Relaxed structures: GaN

Films of GaN with (11-20) faces were cut to different thicknesses. Each has the bulk's composition, and bare surfaces. The in-plane lattice was held at the bulk's, and all atoms relaxed.

The (11-20) surface of GaN (P63mc), 4.8 Å film, relaxed in PBEsol:
12
Lattice="5.1854 0 0 0 5.5124 0 0 0 16.1827" pbc="T T F"
N 3.282 0.952 6.472
N 0.689 4.56 6.472
Ga 5.098 0.727 6.668
Ga 2.505 4.785 6.668
N 0.689 1.832 8.091
Ga 2.646 1.857 8.091
Ga 0.053 3.655 8.091
N 3.282 3.68 8.091
Ga 5.098 0.727 9.514
Ga 2.505 4.785 9.514
N 3.282 0.952 9.711
N 0.689 4.56 9.711

The (11-20) surface of GaN (P63mc), 8.0 Å film, relaxed in PBEsol:
20
Lattice="5.1854 0 0 0 5.5124 0 0 0 19.3653" pbc="T T F"
N 3.273 0.937 6.482
N 0.68 4.575 6.482
Ga 5.083 0.729 6.709
Ga 2.49 4.783 6.709
Ga 2.624 1.85 8.045
Ga 0.031 3.662 8.045
N 0.673 1.84 8.077
N 3.266 3.673 8.077
Ga 0.022 0.909 9.683
N 3.249 0.938 9.683
N 0.657 4.574 9.683
Ga 2.615 4.603 9.683
N 0.673 1.84 11.288
Ga 2.624 1.85 11.321
Ga 0.031 3.662 11.321
N 3.266 3.673 11.288
Ga 5.083 0.729 12.657
Ga 2.49 4.783 12.657
N 3.273 0.937 12.883
N 0.68 4.575 12.883

The (11-20) surface of GaN (P63mc), 11.1 Å film, relaxed in PBEsol:
28
Lattice="5.1854 0 0 0 5.5124 0 0 0 22.548" pbc="T T F"
N 3.268 0.935 6.484
N 0.675 4.577 6.484
Ga 5.078 0.731 6.711
Ga 2.485 4.781 6.711
Ga 2.616 1.851 8.039
Ga 0.023 3.661 8.039
N 0.666 1.84 8.079
N 3.259 3.672 8.079
Ga 0.016 0.912 9.694
N 3.247 0.929 9.677
N 0.654 4.583 9.677
Ga 2.609 4.6 9.694
N 0.66 1.838 11.274
Ga 2.615 1.836 11.274
Ga 0.022 3.677 11.274
N 3.253 3.675 11.274
Ga 0.016 0.912 12.854
N 3.247 0.929 12.871
N 0.654 4.583 12.871
Ga 2.609 4.6 12.854
N 0.666 1.84 14.469
Ga 2.616 1.851 14.509
Ga 0.023 3.661 14.509
N 3.259 3.672 14.469
Ga 5.078 0.731 15.837
Ga 2.485 4.781 15.837
N 3.268 0.935 16.064
N 0.675 4.577 16.064

The (11-20) surface of GaN (P63mc), 14.3 Å film, relaxed in PBEsol:
36
Lattice="5.1854 0 0 0 5.5124 0 0 0 25.7307" pbc="T T F"
N 3.265 0.935 6.484
N 0.672 4.578 6.484
Ga 5.075 0.731 6.712
Ga 2.482 4.781 6.712
Ga 2.613 1.851 8.039
Ga 0.02 3.661 8.039
N 0.663 1.84 8.079
N 3.256 3.672 8.079
Ga 0.013 0.913 9.696
N 3.244 0.928 9.677
N 0.651 4.584 9.677
Ga 2.606 4.599 9.696
N 0.656 1.837 11.275
Ga 2.61 1.837 11.269
Ga 0.017 3.676 11.269
N 3.249 3.675 11.275
Ga 0.014 0.916 12.865
N 3.247 0.921 12.865
N 0.654 4.592 12.865
Ga 2.607 4.596 12.865
N 0.656 1.837 14.455
Ga 2.61 1.837 14.461
Ga 0.017 3.676 14.461
N 3.249 3.675 14.455
Ga 0.013 0.913 16.035
Ga 2.606 4.599 16.035
N 3.244 0.928 16.054
N 0.651 4.584 16.054
N 0.663 1.84 17.651
Ga 2.613 1.851 17.691
Ga 0.02 3.661 17.691
N 3.256 3.672 17.651
Ga 5.075 0.731 19.019
Ga 2.482 4.781 19.019
N 3.265 0.935 19.246
N 0.672 4.578 19.246
